Relaxed structures: HfNi2B2

Films of HfNi2B2 with (100) faces were cut to different thicknesses. Each has the bulk's composition, and bare surfaces. Indices refer to the conventional cell of the ordered crystal (I4/mmm). The in-plane lattice was held at the bulk's, and all atoms relaxed.

HfNi2B2 (I4/mmm), relaxed in PBEsol:
{"group": "I4/mmm", "cell": {"a": 3.394, "c": 8.67}, "sites": [["B", "4e", 0, 0, 0.3984], ["Hf", "2a", 0, 0, 0], ["Ni", "4d", 0, 0.5, 0.25]]}

The (100) surface of HfNi2B2 (I4/mmm), 5.1 Å film, relaxed in r2SCAN:
15
Lattice="8.7013 0 0 0 3.4061 0 0 0 16.3935" pbc="T T F"
Ni 2.074 0 6.522
Ni 6.627 0 6.522
B 0.884 1.703 6.589
Hf 4.351 1.703 6.608
B 7.817 1.703 6.589
Hf 0 0 8.197
B 3.437 0 8.197
B 5.264 0 8.197
Ni 2.187 1.703 8.197
Ni 6.514 1.703 8.197
B 0.884 1.703 9.804
Hf 4.351 1.703 9.786
B 7.817 1.703 9.804
Ni 2.074 0 9.871
Ni 6.627 0 9.871

The (100) surface of HfNi2B2 (I4/mmm), 5.1 Å film, relaxed in PBEsol:
15
Lattice="8.6702 0 0 0 3.3937 0 0 0 16.3935" pbc="T T F"
Ni 2.065 0 6.518
Ni 6.605 0 6.518
B 0.885 1.697 6.599
Hf 4.335 1.697 6.607
B 7.785 1.697 6.599
Hf 0 0 8.197
B 3.429 0 8.197
B 5.241 0 8.197
Ni 2.188 1.697 8.197
Ni 6.482 1.697 8.197
B 0.885 1.697 9.794
Hf 4.335 1.697 9.786
B 7.785 1.697 9.794
Ni 2.065 0 9.875
Ni 6.605 0 9.875

The (100) surface of HfNi2B2 (I4/mmm), 6.8 Å film, relaxed in r2SCAN:
20
Lattice="8.7013 0 0 0 3.4061 0 0 0 18.0903" pbc="T T F"
Ni 2.057 0 6.517
Ni 6.644 0 6.517
B 0.883 1.703 6.621
Hf 4.351 1.703 6.614
B 7.819 1.703 6.621
B 3.452 0 8.116
B 5.249 0 8.116
Hf 0 0 8.212
Ni 2.172 1.703 8.196
Ni 6.529 1.703 8.196
Ni 2.179 0 9.894
Ni 6.523 0 9.894
Hf 4.351 1.703 9.878
B 0.899 1.703 9.974
B 7.803 1.703 9.974
Hf 0 0 11.476
B 3.468 0 11.469
B 5.233 0 11.469
Ni 2.294 1.703 11.573
Ni 6.408 1.703 11.573

The (100) surface of HfNi2B2 (I4/mmm), 6.8 Å film, relaxed in PBEsol:
20
Lattice="8.6702 0 0 0 3.3937 0 0 0 18.0903" pbc="T T F"
Ni 2.049 0 6.514
Ni 6.621 0 6.514
B 0.883 1.697 6.628
Hf 4.335 1.697 6.622
B 7.788 1.697 6.628
B 3.441 0 8.133
B 5.229 0 8.133
Hf 0 0 8.214
Ni 2.17 1.697 8.195
Ni 6.501 1.697 8.195
Ni 2.166 0 9.895
Ni 6.505 0 9.895
Hf 4.335 1.697 9.877
B 0.894 1.697 9.958
B 7.776 1.697 9.958
Hf 0 0 11.468
B 3.453 0 11.462
B 5.218 0 11.462
Ni 2.286 1.697 11.577
Ni 6.384 1.697 11.577

The (100) surface of HfNi2B2 (I4/mmm), 8.5 Å film, relaxed in r2SCAN:
25
Lattice="8.7013 0 0 0 3.4061 0 0 0 19.7871" pbc="T T F"
Ni 2.051 0 6.517
Ni 6.65 0 6.517
B 0.872 1.703 6.616
Hf 4.351 1.703 6.618
B 7.829 1.703 6.616
B 3.454 0 8.128
B 5.248 0 8.128
Hf 0 0 8.234
Ni 2.179 1.703 8.185
Ni 6.523 1.703 8.185
Ni 2.207 0 9.894
Ni 6.494 0 9.894
B 0.879 1.703 9.894
Hf 4.351 1.703 9.894
B 7.822 1.703 9.894
Hf 0 0 11.553
Ni 2.179 1.703 11.602
Ni 6.523 1.703 11.602
B 3.454 0 11.659
B 5.248 0 11.659
B 0.872 1.703 13.171
Hf 4.351 1.703 13.169
B 7.829 1.703 13.171
Ni 2.051 0 13.27
Ni 6.65 0 13.27

The (100) surface of HfNi2B2 (I4/mmm), 8.5 Å film, relaxed in PBEsol:
25
Lattice="8.6702 0 0 0 3.3937 0 0 0 19.7871" pbc="T T F"
Ni 2.043 0 6.519
Ni 6.627 0 6.519
B 0.873 1.697 6.629
Hf 4.335 1.697 6.625
B 7.797 1.697 6.629
B 3.441 0 8.138
B 5.229 0 8.138
Hf 0 0 8.238
Ni 2.176 1.697 8.189
Ni 6.495 1.697 8.189
Ni 2.195 0 9.894
Ni 6.476 0 9.894
B 0.88 1.697 9.894
Hf 4.335 1.697 9.894
B 7.79 1.697 9.894
Hf 0 0 11.549
B 3.441 0 11.649
B 5.229 0 11.649
Ni 2.176 1.697 11.598
Ni 6.495 1.697 11.598
B 0.873 1.697 13.159
Hf 4.335 1.697 13.162
B 7.797 1.697 13.159
Ni 2.043 0 13.268
Ni 6.627 0 13.268

The (100) surface of HfNi2B2 (I4/mmm), 10.2 Å film, relaxed in r2SCAN:
30
Lattice="8.7013 0 0 0 3.4061 0 0 0 21.4838" pbc="T T F"
Ni 2.041 0 6.505
Ni 6.66 0 6.505
B 0.874 1.703 6.598
Hf 4.351 1.703 6.611
B 7.828 1.703 6.598
B 3.451 0 8.12
B 5.251 0 8.12
Hf 0 0 8.234
Ni 2.187 1.703 8.175
Ni 6.515 1.703 8.175
Ni 2.19 0 9.884
Ni 6.512 0 9.884
B 0.879 1.703 9.904
Hf 4.351 1.703 9.889
B 7.822 1.703 9.904
Hf 0 0 11.595
B 3.472 0 11.58
B 5.23 0 11.58
Ni 2.161 1.703 11.599
Ni 6.54 1.703 11.599
Ni 2.164 0 13.309
Ni 6.537 0 13.309
Hf 4.351 1.703 13.25
B 0.9 1.703 13.364
B 7.801 1.703 13.364
Hf 0 0 14.873
B 3.477 0 14.886
B 5.224 0 14.886
Ni 2.309 1.703 14.978
Ni 6.392 1.703 14.978

The (100) surface of HfNi2B2 (I4/mmm), 10.2 Å film, relaxed in PBEsol:
30
Lattice="8.6702 0 0 0 3.3937 0 0 0 21.4838" pbc="T T F"
Ni 2.037 0 6.512
Ni 6.633 0 6.512
B 0.876 1.697 6.614
Hf 4.335 1.697 6.623
B 7.794 1.697 6.614
B 3.438 0 8.136
B 5.232 0 8.136
Hf 0 0 8.236
Ni 2.181 1.697 8.185
Ni 6.489 1.697 8.185
Ni 2.18 0 9.887
Ni 6.49 0 9.887
B 0.88 1.697 9.903
Hf 4.335 1.697 9.896
B 7.79 1.697 9.903
Hf 0 0 11.588
B 3.455 0 11.581
B 5.215 0 11.581
Ni 2.155 1.697 11.596
Ni 6.515 1.697 11.596
Hf 4.335 1.697 13.248
Ni 2.154 0 13.299
Ni 6.516 0 13.299
B 0.897 1.697 13.348
B 7.773 1.697 13.348
Hf 0 0 14.861
B 3.459 0 14.87
B 5.211 0 14.87
Ni 2.298 1.697 14.971
Ni 6.372 1.697 14.971
